Relaxed structures: LaCuO2

Biaxial strain was applied to LaCuO2 in the (10-10) plane. Positive strain is tensile. The atoms and the rest of the lattice relaxed, so that the only stress is the imposed one.

LaCuO2 (R-3m), relaxed in PBEsol+D3(BJ)-ATM (our DFT code):
{"group": "R-3m", "cell": {"a": 3.798, "c": 16.701}, "sites": [["Cu", "3b", 0, 0, 0.5], ["La", "3a", 0, 0, 0], ["O", "6c", 0, 0, 0.3933]]}

LaCuO2 (R-3m), relaxed in r2SCAN+D4 (our DFT code):
{"group": "R-3m", "cell": {"a": 3.841, "c": 16.868}, "sites": [["Cu", "3b", 0, 0, 0.5], ["La", "3a", 0, 0, 0], ["O", "6c", 0, 0, 0.3938]]}

LaCuO2 (R-3m), -1.6% biaxial strain in the (10-10) plane, relaxed in HSE06 (our DFT code):
{"group": "C2/m", "cell": {"a": 6.736, "b": 3.774, "c": 6.039, "beta": 112.32}, "sites": [["Cu", "2d", 0, 0.5, 0.5], ["La", "2a", 0, 0, 0], ["O", "4i", 0.1074, 0.5, 0.8208]]}

LaCuO2 (R-3m), -1.6% biaxial strain in the (10-10) plane, relaxed in PBEsol (VASP):
{"group": "C2/m", "cell": {"a": 6.714, "b": 3.758, "c": 5.968, "beta": 112.55}, "sites": [["Cu", "2d", 0, 0.5, 0.5], ["La", "2a", 0, 0, 0], ["O", "4i", 0.1085, 0.5, 0.8231]]}

LaCuO2 (R-3m), -1.6% biaxial strain in the (10-10) plane, relaxed in r2SCAN (our DFT code):
{"group": "C2/m", "cell": {"a": 6.771, "b": 3.791, "c": 6.0, "beta": 112.59}, "sites": [["Cu", "2d", 0, 0.5, 0.5], ["La", "2a", 0, 0, 0], ["O", "4i", 0.1079, 0.5, 0.8214]]}

LaCuO2 (R-3m), -1.6% biaxial strain in the (10-10) plane, relaxed in PBEsol+D3(BJ)-ATM (our DFT code):
{"group": "C2/m", "cell": {"a": 6.679, "b": 3.737, "c": 5.933, "beta": 112.6}, "sites": [["Cu", "2d", 0, 0.5, 0.5], ["La", "2a", 0, 0, 0], ["O", "4i", 0.1086, 0.5, 0.8229]]}

LaCuO2 (R-3m), -1.6% biaxial strain in the (10-10) plane, relaxed in r2SCAN+D4 (our DFT code):
{"group": "C2/m", "cell": {"a": 6.752, "b": 3.779, "c": 5.993, "beta": 112.61}, "sites": [["Cu", "2d", 0, 0.5, 0.5], ["La", "2a", 0, 0, 0], ["O", "4i", 0.1077, 0.5, 0.8214]]}

LaCuO2 (R-3m), -0.8% biaxial strain in the (10-10) plane, relaxed in HSE06 (our DFT code):
{"group": "C2/m", "cell": {"a": 6.689, "b": 3.804, "c": 6.066, "beta": 111.8}, "sites": [["Cu", "2d", 0, 0.5, 0.5], ["La", "2a", 0, 0, 0], ["O", "4i", 0.1067, 0.5, 0.8196]]}

LaCuO2 (R-3m), -0.8% biaxial strain in the (10-10) plane, relaxed in PBEsol (VASP):
{"group": "C2/m", "cell": {"a": 6.664, "b": 3.789, "c": 5.993, "beta": 112.0}, "sites": [["Cu", "2d", 0, 0.5, 0.5], ["La", "2a", 0, 0, 0], ["O", "4i", 0.1077, 0.5, 0.8217]]}

LaCuO2 (R-3m), -0.8% biaxial strain in the (10-10) plane, relaxed in r2SCAN (our DFT code):
{"group": "C2/m", "cell": {"a": 6.722, "b": 3.822, "c": 6.026, "beta": 112.08}, "sites": [["Cu", "2d", 0, 0.5, 0.5], ["La", "2a", 0, 0, 0], ["O", "4i", 0.107, 0.5, 0.8201]]}

LaCuO2 (R-3m), -0.8% biaxial strain in the (10-10) plane, relaxed in PBEsol+D3(BJ)-ATM (our DFT code):
{"group": "C2/m", "cell": {"a": 6.629, "b": 3.767, "c": 5.957, "beta": 112.05}, "sites": [["Cu", "2d", 0, 0.5, 0.5], ["La", "2a", 0, 0, 0], ["O", "4i", 0.1077, 0.5, 0.8215]]}

LaCuO2 (R-3m), -0.8% biaxial strain in the (10-10) plane, relaxed in r2SCAN+D4 (our DFT code):
{"group": "C2/m", "cell": {"a": 6.702, "b": 3.81, "c": 6.018, "beta": 112.06}, "sites": [["Cu", "2d", 0, 0.5, 0.5], ["La", "2a", 0, 0, 0], ["O", "4i", 0.107, 0.5, 0.82]]}

LaCuO2 (R-3m), +0.8% biaxial strain in the (10-10) plane, relaxed in HSE06 (our DFT code):
{"group": "C2/m", "cell": {"a": 6.597, "b": 3.866, "c": 6.124, "beta": 110.84}, "sites": [["Cu", "2d", 0, 0.5, 0.5], ["La", "2a", 0, 0, 0], ["O", "4i", 0.1055, 0.5, 0.8173]]}

LaCuO2 (R-3m), +0.8% biaxial strain in the (10-10) plane, relaxed in PBEsol (VASP):
{"group": "C2/m", "cell": {"a": 6.566, "b": 3.85, "c": 6.049, "beta": 111.01}, "sites": [["Cu", "2d", 0, 0.5, 0.5], ["La", "2a", 0, 0, 0], ["O", "4i", 0.1059, 0.5, 0.8191]]}

LaCuO2 (R-3m), +0.8% biaxial strain in the (10-10) plane, relaxed in r2SCAN (our DFT code):
{"group": "C2/m", "cell": {"a": 6.624, "b": 3.883, "c": 6.081, "beta": 111.06}, "sites": [["Cu", "2d", 0, 0.5, 0.5], ["La", "2a", 0, 0, 0], ["O", "4i", 0.1055, 0.5, 0.8175]]}

LaCuO2 (R-3m), +0.8% biaxial strain in the (10-10) plane, relaxed in PBEsol+D3(BJ)-ATM (our DFT code):
{"group": "C2/m", "cell": {"a": 6.529, "b": 3.828, "c": 6.009, "beta": 110.98}, "sites": [["Cu", "2d", 0, 0.5, 0.5], ["La", "2a", 0, 0, 0], ["O", "4i", 0.1058, 0.5, 0.8188]]}

LaCuO2 (R-3m), +0.8% biaxial strain in the (10-10) plane, relaxed in r2SCAN+D4 (our DFT code):
{"group": "C2/m", "cell": {"a": 6.603, "b": 3.871, "c": 6.071, "beta": 111.02}, "sites": [["Cu", "2d", 0, 0.5, 0.5], ["La", "2a", 0, 0, 0], ["O", "4i", 0.1055, 0.5, 0.8174]]}

LaCuO2 (R-3m), +1.6% biaxial strain in the (10-10) plane, relaxed in HSE06 (our DFT code):
{"group": "C2/m", "cell": {"a": 6.552, "b": 3.896, "c": 6.155, "beta": 110.4}, "sites": [["Cu", "2d", 0, 0.5, 0.5], ["La", "2a", 0, 0, 0], ["O", "4i", 0.105, 0.5, 0.8163]]}

LaCuO2 (R-3m), +1.6% biaxial strain in the (10-10) plane, relaxed in PBEsol (VASP):
{"group": "C2/m", "cell": {"a": 6.518, "b": 3.88, "c": 6.078, "beta": 110.53}, "sites": [["Cu", "2d", 0, 0.5, 0.5], ["La", "2a", 0, 0, 0], ["O", "4i", 0.105, 0.5, 0.8178]]}

LaCuO2 (R-3m), +1.6% biaxial strain in the (10-10) plane, relaxed in r2SCAN (our DFT code):
{"group": "C2/m", "cell": {"a": 6.575, "b": 3.914, "c": 6.11, "beta": 110.59}, "sites": [["Cu", "2d", 0, 0.5, 0.5], ["La", "2a", 0, 0, 0], ["O", "4i", 0.1048, 0.5, 0.8163]]}

LaCuO2 (R-3m), +1.6% biaxial strain in the (10-10) plane, relaxed in PBEsol+D3(BJ)-ATM (our DFT code):
{"group": "C2/m", "cell": {"a": 6.479, "b": 3.858, "c": 6.036, "beta": 110.47}, "sites": [["Cu", "2d", 0, 0.5, 0.5], ["La", "2a", 0, 0, 0], ["O", "4i", 0.1049, 0.5, 0.8174]]}

LaCuO2 (R-3m), +1.6% biaxial strain in the (10-10) plane, relaxed in r2SCAN+D4 (our DFT code):
{"group": "C2/m", "cell": {"a": 6.555, "b": 3.902, "c": 6.1, "beta": 110.53}, "sites": [["Cu", "2d", 0, 0.5, 0.5], ["La", "2a", 0, 0, 0], ["O", "4i", 0.1047, 0.5, 0.8162]]}

LaCuO2 (R-3m), +1.6% biaxial strain in the (10-10) plane, other dimensions held, relaxed in HSE06 (our DFT code):
{"group": "C2/m", "cell": {"a": 6.642, "b": 3.896, "c": 6.179, "beta": 111.0}, "sites": [["Cu", "2d", 0, 0.5, 0.5], ["La", "2a", 0, 0, 0], ["O", "4i", 0.1051, 0.5, 0.8169]]}

LaCuO2 (R-3m), +1.6% biaxial strain in the (10-10) plane, other dimensions held, relaxed in PBEsol (VASP):
{"group": "C2/m", "cell": {"a": 6.615, "b": 3.88, "c": 6.104, "beta": 111.18}, "sites": [["Cu", "2d", 0, 0.5, 0.5], ["La", "2a", 0, 0, 0], ["O", "4i", 0.1054, 0.5, 0.8185]]}

LaCuO2 (R-3m), +1.6% biaxial strain in the (10-10) plane, other dimensions held, relaxed in r2SCAN (our DFT code):
{"group": "C2/m", "cell": {"a": 6.673, "b": 3.914, "c": 6.137, "beta": 111.25}, "sites": [["Cu", "2d", 0, 0.5, 0.5], ["La", "2a", 0, 0, 0], ["O", "4i", 0.105, 0.5, 0.817]]}

LaCuO2 (R-3m), +1.6% biaxial strain in the (10-10) plane, other dimensions held, relaxed in PBEsol+D3(BJ)-ATM (our DFT code):
{"group": "C2/m", "cell": {"a": 6.578, "b": 3.858, "c": 6.065, "beta": 111.19}, "sites": [["Cu", "2d", 0, 0.5, 0.5], ["La", "2a", 0, 0, 0], ["O", "4i", 0.1051, 0.5, 0.8182]]}

LaCuO2 (R-3m), +1.6% biaxial strain in the (10-10) plane, other dimensions held, relaxed in r2SCAN+D4 (our DFT code):
{"group": "C2/m", "cell": {"a": 6.652, "b": 3.902, "c": 6.128, "beta": 111.22}, "sites": [["Cu", "2d", 0, 0.5, 0.5], ["La", "2a", 0, 0, 0], ["O", "4i", 0.1049, 0.5, 0.8169]]}
